Relaxed structures: NaTmS2

Superlattices of NaTmS2 and NaTmSe2 were built with (11-20) interfaces. Each has n planes of S and then n of Se, and n was varied. Each stands free: its atoms and lattice relaxed, so the two kinds of layer share one in-plane lattice. The two pure crystals are given unstrained, in the same structure.

NaTmS2 (R-3m), spin-polarized, relaxed in PBEsol (VASP):
{"group": "R-3m", "cell": {"a": 3.91, "c": 19.596}, "sites": [["Na", "3a", 0, 0, 0], ["S", "6c", 0, 0, 0.2415], ["Tm", "3b", 0, 0, 0.5]]}

NaTmS2 (R-3m), spin-polarized, relaxed in r2SCAN (VASP):
{"group": "R-3m", "cell": {"a": 3.947, "c": 19.596}, "sites": [["Na", "3a", 0, 0, 0], ["S", "6c", 0, 0, 0.2419], ["Tm", "3b", 0, 0, 0.5]]}

NaTmSe2 (R-3m), spin-polarized, relaxed in r2SCAN (VASP):
{"group": "R-3m", "cell": {"a": 4.113, "c": 20.528}, "sites": [["Na", "3a", 0, 0, 0], ["Se", "6c", 0, 0, 0.2429], ["Tm", "3b", 0, 0, 0.5]]}
